Relaxed structures: Ta2NbC3

Films of Ta2NbC3 with (001) faces were cut to different thicknesses. Each has the bulk's composition, and bare surfaces. Indices refer to the conventional cell of the ordered crystal (Immm). On the cubic axes of the simpler crystal in which Nb and Ta aren't told apart, (001) is of the type {110}. The in-plane lattice was held at the bulk's, and all atoms relaxed.

The (001) surface of Ta2NbC3 (Immm), 4.8 Å film, relaxed in PBE (VASP):
6
Lattice="4.4805 0 0 0 3.1676 0 0 0 16.2109" pbc="T T F"
C 2.24 0 6.506
Ta 0 0 6.686
C 0 1.584 8.105
Nb 2.24 1.584 8.105
Ta 0 0 9.525
C 2.24 0 9.705

The (001) surface of Ta2NbC3 (Immm), 4.8 Å film, relaxed in PBEsol (CP2K):
6
Lattice="4.4366 0 0 0 3.1364 0 0 0 16.2109" pbc="T T F"
C 2.218 0 6.518
Ta 0 0 6.694
C 0 1.568 8.105
Nb 2.218 1.568 8.105
Ta 0 0 9.517
C 2.218 0 9.693

The (001) surface of Ta2NbC3 (Immm), 9.5 Å film, relaxed in PBEsol (CP2K):
12
Lattice="4.4366 0 0 0 3.1364 0 0 0 20.9637" pbc="T T F"
C 2.218 0 6.529
Ta 0 0 6.735
Nb 2.218 1.568 8.039
C 0 1.568 8.111
Ta 0 0 9.669
C 2.218 0 9.719
C 0 1.568 11.245
Ta 2.218 1.568 11.295
Nb 0 0 12.925
C 2.218 0 12.852
Ta 2.218 1.568 14.229
C 0 1.568 14.435

The (001) surface of Ta2NbC3 (Immm), 14.3 Å film, relaxed in PBE (VASP):
18
Lattice="4.4805 0 0 0 3.1676 0 0 0 25.7164" pbc="T T F"
C 2.24 0 6.499
Ta 0 0 6.714
Nb 2.24 1.584 8.004
C 0 1.584 8.089
Ta 0 0 9.688
C 2.24 0 9.709
C 0 1.584 11.251
Ta 2.24 1.584 11.31
Nb 0 0 12.858
C 2.24 0 12.858
Ta 2.24 1.584 14.407
C 0 1.584 14.466
Ta 0 0 16.028
C 2.24 0 16.007
C 0 1.584 17.627
Nb 2.24 1.584 17.712
Ta 0 0 19.002
C 2.24 0 19.218

The (001) surface of Ta2NbC3 (Immm), 14.3 Å film, relaxed in PBEsol (CP2K):
18
Lattice="4.4366 0 0 0 3.1364 0 0 0 25.7164" pbc="T T F"
C 2.218 0 6.556
Ta 0 0 6.769
C 0 1.568 8.138
Nb 2.218 1.568 8.065
Ta 0 0 9.719
C 2.218 0 9.746
C 0 1.568 11.26
Ta 2.218 1.568 11.325
Nb 0 0 12.858
C 2.218 0 12.858
Ta 2.218 1.568 14.392
C 0 1.568 14.456
Ta 0 0 15.998
C 2.218 0 15.971
C 0 1.568 17.578
Nb 2.218 1.568 17.652
Ta 0 0 18.947
C 2.218 0 19.161

The (001) surface of Ta2NbC3 (Immm), 19.0 Å film, relaxed in PBE (VASP):
24
Lattice="4.4805 0 0 0 3.1676 0 0 0 30.4691" pbc="T T F"
C 2.24 0 6.503
Ta 0 0 6.714
Nb 2.24 1.584 8.016
C 0 1.584 8.09
Ta 0 0 9.691
C 2.24 0 9.714
C 0 1.584 11.253
Ta 2.24 1.584 11.301
Nb 0 0 12.869
C 2.24 0 12.856
Ta 2.24 1.584 14.424
C 0 1.584 14.46
Ta 0 0 16.045
C 2.24 0 16.009
C 0 1.584 17.613
Nb 2.24 1.584 17.6
Ta 0 0 19.168
C 2.24 0 19.216
C 0 1.584 20.755
Ta 2.24 1.584 20.778
C 2.24 0 22.379
Nb 0 0 22.453
Ta 2.24 1.584 23.755
C 0 1.584 23.966

The (001) surface of Ta2NbC3 (Immm), 19.0 Å film, relaxed in PBEsol (CP2K):
24
Lattice="4.4366 0 0 0 3.1364 0 0 0 30.4691" pbc="T T F"
C 2.218 0 6.583
Ta 0 0 6.791
Nb 2.218 1.568 8.099
C 0 1.568 8.162
Ta 0 0 9.744
C 2.218 0 9.774
C 0 1.568 11.286
Ta 2.218 1.568 11.339
Nb 0 0 12.893
C 2.218 0 12.879
Ta 2.218 1.568 14.433
C 0 1.568 14.476
Ta 0 0 16.036
C 2.218 0 15.993
C 0 1.568 17.59
Nb 2.218 1.568 17.576
Ta 0 0 19.13
C 2.218 0 19.183
C 0 1.568 20.695
Ta 2.218 1.568 20.725
C 2.218 0 22.307
Nb 0 0 22.37
Ta 2.218 1.568 23.678
C 0 1.568 23.886
